Magnetic moments of BaMn3Sn4O12 (Im-3)

The starting structure is that of SrCu3Sn4O12 (Im-3), with Cu replaced by Mn, and Sr replaced by Ba.

Method
VASP relaxed the atoms and the lattice in PBE+U, with PBE PAW potentials (O, Mn_pv, Sn_d, Ba_sv_GW), a 520 eV cutoff, Gaussian smearing of 0.05 eV, U = 3.9 eV on Mn d and 4×4×4 k-points along the computed cell's own vectors. r2SCAN was run once at that geometry, with no U, from the same starting spins. The spins are collinear and spin–orbit coupling is left out, so no moment has an orbital part. An atom's moment is the part within a sphere round it, so the atoms' moments needn't add up to the cell's. In a test, such moments on V to Ni lay typically 0.2 to 0.4 μB from measured ordered moments. In a test, a search of spin orders like the one below ended with antiparallel spins for three in four known antiferromagnets, and with parallel ones for seven in eight ferromagnets.

Computing times, on virtual CPUs of a shared Intel Xeon server
Method | k-points | Work | Runs | Total CPU time
PBE+U (VASP) | 4×4×4 | 1 cell of 20 atoms, relaxed | 4 | 69 min
r2SCAN (VASP) | 4×4×4 | 1 cell of 20 atoms, fixed geometry | 1 | 61 min
A total includes any relaxation, mostly from another method's geometry, and further runs for band edges, spin states, other properties or references, whose cells and meshes can differ.

The PBE+U formation energy is against the pure elements, each relaxed by the same method but with no U on Mn. It includes the fitted corrections of Wang et al. (2021) that the Materials Project uses: −0.687 eV for each O and −1.668 eV for each Mn. In a test on known compounds, such values lay typically 0.05 eV per atom from measured enthalpies, and over 0.18 in one case of ten. It doesn't show whether the crystal is stable against other compounds.

Structure
The crystal is cubic (Im-3). Its 20-atom cell in JSON:
{"lattice_angstrom": [[-3.9916, 3.9916, 3.9916], [3.9916, -3.9916, 3.9916], [3.9916, 3.9916, -3.9916]], "species": ["O", "O", "O", "O", "O", "O", "O", "O", "O", "O", "O", "O", "Mn", "Mn", "Mn", "Sn", "Sn", "Sn", "Sn", "Ba"], "fractional": [[0.3053, 0.1179, 0.8125], [0.6947, 0.8821, 0.1875], [0.6947, 0.5072, 0.8125], [0.4928, 0.1875, 0.3053], [0.1875, 0.3053, 0.4928], [0.8125, 0.3053, 0.1179], [0.8821, 0.1875, 0.6947], [0.8125, 0.6947, 0.5072], [0.3053, 0.4928, 0.1875], [0.5072, 0.8125, 0.6947], [0.1875, 0.6947, 0.8821], [0.1179, 0.8125, 0.3053], [0.0, 0.5, 0.5], [0.5, 0.5, 0.0], [0.5, 0.0, 0.5], [0.5, 0.5, 0.5], [0.5, 0.0, 0.0], [0.0, 0.5, 0.0], [0.0, 0.0, 0.5], [0.0, 0.0, 0.0]]}

Spin moments in μB, in the same order of atoms:
PBE+U: 0.01 0.01 0.01 0.00 0.02 0.02 0.00 0.02 0.01 0.00 0.02 0.00 4.62 4.63 −4.62 0.01 0.01 0.01 0.01 0.00
r2SCAN: 0.02 0.02 0.02 −0.01 0.03 0.03 −0.01 0.03 0.02 −0.01 0.03 −0.01 4.55 4.55 −4.54 0.01 0.01 0.01 0.01 0.00

Results
Property | Method and value
Net spin moment of the 20-atom cell | PBE+U gives 5.00 μB, r2SCAN gives 5.01 μB
Formation energy | PBE+U gives −2.165 eV/atom
Volume | PBE+U gives 12.72 Å³ per atom

In PBE+U the state given has antiparallel spins that don't cancel, and a gap at the computed k-points. Its spins started with sizes of 5 μB on Mn. The crystal was first relaxed from a start with parallel spins, and one other pattern of signs was then tried at that geometry. That lay 2 meV per atom of Mn below the first state, so it was relaxed in its turn and is the one given. The first had parallel spins, with a net moment of 15.00 μB for this cell. So small a difference leaves the true order open. The relaxation kept the symmetry of the atoms and their starting spins. Any distortions of under 0.02 Å were then averaged out.